Relaxed structures: RhCo3

In RhCo3, every Rh atom was replaced by Cu, Pd or Ir. Each began in the structure of RhCo3, and the atoms and the lattice relaxed within its symmetry.

PdCo3 (R-3m), spin-polarized, relaxed in PBE (VASP):
{"group": "R-3m", "cell": {"a": 2.596, "c": 25.033}, "sites": [["Co", "3a", 0, 0, 0], ["Co", "6c", 0, 0, 0.2551], ["Pd", "3b", 0, 0, 0.5]]}
